InNi5 (P-62m)

InNi5 was derived from PdNi5 (P-62m) by replacing Pd by In.

Method
VASP relaxed the cell in PBEsol, with PBE PAW potentials (Ni, In_d), a 450 eV cutoff, Gaussian smearing of 0.1 eV. That geometry also served for MS-B86bl (VASP) and r2SCAN (VASP). A copy was also relaxed with the machine-learned potential SevenNet-0.

Computing times, on virtual CPUs of a shared Intel Xeon server
Method | k-points | One run
PBEsol (VASP) | 10×10×9 | not given
MS-B86bl (VASP) | 10×10×9 | not given
r2SCAN (VASP) | 10×10×9 | not given
SevenNet-0 | n/a | under 1 s on 1 CPU
PBEsol+DMFT (w2dynamics) | 16×16×16 | 15 min on 8 CPUs
One run is the wall time to compute the 6-atom cell from scratch, at fixed geometry with those k-points, plus any analysis of its bands, orbitals and charges, which differs between methods. DMFT's k-points and times are for primitive cells, which can have fewer atoms, and one run covers its bands and all the iterations of its loop.

MS-B86bl is a meta-GGA “made simple”, meant for molecules on metals. The density of states is a broadened average over interpolated bands, and can be 20% or more from the value at the Fermi level itself. Bulk InNi5 was computed with parallel spins. At its relaxed geometry under PBEsol, the lower of two antiparallel starts ends within 15 meV per magnetic atom, so the true order is left open.

Structure
The crystal is hexagonal (P-62m). Its primitive cell in fractional coordinates:
a, b, c = 4.459, 4.459, 4.116 Å; α, β, γ = 90°, 90°, 120°
Ni 0.3333 0.6667 0
Ni 0.6667 0.3333 0
Ni 0.3683 0 0.5
Ni 0.6317 0.6317 0.5
Ni 0 0.3683 0.5
In 0 0 0

Properties
Property | Method and value
Formation energy (eV/atom) | PBEsol gives −0.023, SevenNet-0 gives −0.041
Spin moment per atom (μB) | PBEsol gives 0.22, MS-B86bl gives 0.33, r2SCAN gives 0.34
Volume per atom (Å³) | PBEsol gives 11.81, SevenNet-0 gives 12.22
Bulk modulus (GPa) | SevenNet-0 gives 151
Density of states at E_F (states/eV per atom) | PBEsol gives 1.39, MS-B86bl gives 1.16, r2SCAN gives 1.17

It has no band gap in PBEsol, and the states at the Fermi level are mainly Ni d. Dynamical mean-field theory (PBEsol+DMFT in w2dynamics; U = 8.5 eV and J = 0.93 eV on Ni d) describes the paramagnet at 600 K. Such results depend on U and J. The paramagnet is a Fermi liquid. It has a mass enhancement of 2.0 and no large unscreened d moment.

Stability
At 0 K, SevenNet-0 finds no imaginary vibration in a supercell of 48 atoms.